Crystal record: Pb7SnS6Se2 (C2/m)

The starting structure is that of PbS (Fm-3m), with 1/8 of the Pb replaced by Sn and 1/4 of the S replaced by Se in one ordered arrangement.

Structure relaxed by HSE06 in the program VASP. Also run on that structure: G0W0@r2SCAN (VASP). Relaxed separately: r2SCAN (VASP).

Computing times, on virtual CPUs of a shared Intel Xeon server
Method | k-points | One run
HSE06 (VASP) | 3×3×1 | 10 min on 16 CPUs
r2SCAN (VASP) | 6×6×2 | 3.6 min on 16 CPUs
rSCAN (VASP) | 6×6×2 | 12 min on 2 CPUs
CAM-B3LYP (VASP) | 4×4×1 | 24 min on 16 CPUs
G0W0@r2SCAN (VASP) | 4×4×1 | 37 min on 16 CPUs
One run is the wall time to compute the 16-atom cell from scratch, at fixed geometry with those k-points, plus any analysis of its bands, orbitals and charges, which differs between methods. Semilocal runs correct the energies, forces and stresses of HSE06 (VASP) for a coarse k-mesh, and a single run's time leaves them out.

The G0W0@r2SCAN gap is rough, as its basis and k-mesh aren't fully converged. Spin-orbit coupling is left out of the properties listed below, though the crystal holds Pb. The formation energy's elemental references include the S8 molecule. The HSE06 k-mesh is coarse, which can put its gap about 0.1 eV off.

The crystal is monoclinic (C2/m). Its primitive cell in fractional coordinates:
a, b, c = 7.349, 7.349, 14.7 Å; α, β, γ = 99.63°, 99.63°, 33.53°
S 0.126 0.126 0.1813
S 0.622 0.622 0.9414
S 0.874 0.874 0.8187
S 0.1201 0.1201 0.6908
S 0.8799 0.8799 0.3092
S 0.378 0.378 0.0586
Se 0.6283 0.6283 0.4358
Se 0.3717 0.3717 0.5642
Sn 0 0 0
Pb 0.7461 0.7461 0.633
Pb 0.2539 0.2539 0.367
Pb 0.7503 0.7503 0.1218
Pb 0.2497 0.2497 0.8782
Pb 0.5 0.5 0.7556
Pb 0 0 0.5
Pb 0.5 0.5 0.2444

Property | HSE06 | G0W0@r2SCAN | r2SCAN
Band gap (eV) | 0.67 | 0.52 | 0.50
Formation energy (eV/atom) | −0.533 | n/a | −0.636
Volume per atom (Å³) | 26.98 | n/a | 27.10

CAM-B3LYP typically makes a semiconductor's gap 2.5 eV too wide. The hybrid CAM-B3LYP in the program VASP disagrees on the band gap, giving 3.01 eV. PBEsol in the program VASP disagrees on the band gap, giving 0.03 eV.

At 0 K, the machine-learned potential PET-OMAD-S finds no imaginary vibration in a supercell of 64 atoms.